Zr2MoC2 (P-6m2)

This crystal was modelled from Ti2MoC2 (P-6m2; itself made from Ti3C2 by substitution) by replacing Ti by Zr.

How was it computed?
VASP relaxed the cell in r2SCAN, with PBE PAW potentials (C, Zr_sv, Mo_sv), a 520 eV cutoff, Gaussian smearing of 0.1 eV. That geometry also served for the hybrid HSE06 (VASP). A copy was also relaxed with PBEsol (GPAW) and the machine-learned potential PET-OMAD-S.

Computing times, on virtual CPUs of a shared Intel Xeon server
Method | k-points | One run
r2SCAN (VASP) | 12×12×2 | not given
r2SCAN (GPAW) | 12×12×2 | 2.7 min on 8 CPUs
PBEsol (GPAW) | 12×12×2 | 2.8 min on 2 CPUs
rSCAN (VASP) | 12×12×2 | not given
HSE06 (VASP) | 12×12×2 | not given
HSE12 (VASP) | 12×12×2 | not given
PET-OMAD-S | n/a | under 1 s on 1 CPU
One run is the wall time to compute the 10-atom cell from scratch, at fixed geometry with those k-points, plus any analysis of its bands, orbitals and charges, which differs between methods. HSE06 (VASP) takes its exact exchange from every second k-point along each axis. HSE12 (VASP) takes its exact exchange from every second k-point along each axis.

A machine-learned potential finds that this structure, once disturbed, distorts and gains at least 66 meV per atom. The formation energy's elemental references include diamond-cubic C. HSE06 tends to make a metal's bands too wide and its moments too large, so a GGA is often nearer to measurement. The density of states is a broadened average over interpolated bands, and can be 20% or more from the value at the Fermi level itself.

Where are the atoms?
The crystal is hexagonal, P-6m2 (No. 187), with a = 3.273 Å, c = 15.637 Å. Its sites are C 2i (2/3, 1/3, 0.3249), 2h (1/3, 2/3, 0.1410); Zr 2h (1/3, 2/3, 0.4014), 2g (0, 0, 0.2347); Mo 2i (2/3, 1/3, 0.0800).

What does the calculation predict?
Property | Method and value
Formation energy (eV/atom) | r2SCAN gives −0.599, PBEsol gives −0.535, PET-OMAD-S gives −0.507
Volume per atom (Å³) | r2SCAN gives 14.50, PBEsol gives 14.07, PET-OMAD-S gives 14.16
Density of states at E_F (states/eV per atom) | r2SCAN gives 0.36, HSE06 gives 0.29, PBEsol gives 0.38

It has no band gap in r2SCAN, and the states at the Fermi level are mainly Mo d and Zr d. It has none in HSE06 or HSE12 either.

What is known of its stability?
At 0 K, PET-OMAD-S finds it unstable, with imaginary vibration at the zone centre (down to 70i cm⁻¹).